Relaxed structures: HgZn3Se4

In HgZn3Se4, a fraction x of the Se atoms was replaced by Te. Every composition used one cell of 8 atoms with 4 of these sites, and the atoms and the lattice relaxed.

HgZn3TeSe3 (Cm), relaxed in PBEsol (VASP):
{"group": "Cm", "cell": {"a": 15.332, "b": 4.142, "c": 7.182, "beta": 117.47}, "sites": [["Hg", "2a", 0.0032, 0.5, 0.1763], ["Se", "2a", 0.0585, 0.5, 0.8756], ["Se", "2a", 0.076, 0, 0.4262], ["Se", "2a", 0.3149, 0.5, 0.4759], ["Te", "2a", 0.3026, 0, 0.972], ["Zn", "2a", 0.0004, 0, 0.6633], ["Zn", "2a", 0.2386, 0.5, 0.0873], ["Zn", "2a", 0.2556, 0, 0.5734]]}

HgZn3Te2Se2 (Cm), relaxed in PBEsol (VASP):
{"group": "Cm", "cell": {"a": 15.657, "b": 4.207, "c": 7.296, "beta": 117.5}, "sites": [["Hg", "2a", 0.0046, 0.5, 0.8439], ["Se", "2a", 0.1816, 0, 0.5197], ["Se", "2a", 0.4401, 0, 0.1214], ["Te", "2a", 0.2012, 0.5, 0.0299], ["Te", "2a", 0.4241, 0.5, 0.5783], ["Zn", "2a", 0.0003, 0, 0.3261], ["Zn", "2a", 0.2369, 0.5, 0.4208], ["Zn", "2a", 0.261, 0, 0.91]]}

HgZn3Te3Se (Cm), relaxed in PBEsol (VASP):
{"group": "Cm", "cell": {"a": 15.953, "b": 4.279, "c": 7.427, "beta": 117.64}, "sites": [["Hg", "2a", 0.4955, 0, 0.1556], ["Se", "2a", 0.0624, 0.5, 0.8843], ["Te", "2a", 0.0721, 0, 0.4182], ["Te", "2a", 0.2999, 0, 0.9689], ["Te", "2a", 0.3187, 0.5, 0.4802], ["Zn", "2a", 0.0076, 0, 0.6846], ["Zn", "2a", 0.2377, 0.5, 0.0747], ["Zn", "2a", 0.2562, 0, 0.5835]]}

HgZn3Te4 (Cm), relaxed in r2SCAN (VASP):
{"group": "Cm", "cell": {"a": 16.343, "b": 4.385, "c": 7.611, "beta": 117.58}, "sites": [["Hg", "2a", 0.4967, 0, 0.1642], ["Te", "2a", 0.0632, 0.5, 0.8835], ["Te", "2a", 0.0712, 0, 0.4181], ["Te", "2a", 0.3036, 0, 0.9721], ["Te", "2a", 0.3146, 0.5, 0.4787], ["Zn", "2a", 0.2468, 0.5, 0.0827], ["Zn", "2a", 0.254, 0, 0.5854], ["Zn", "2a", 0.4999, 0.5, 0.6653]]}
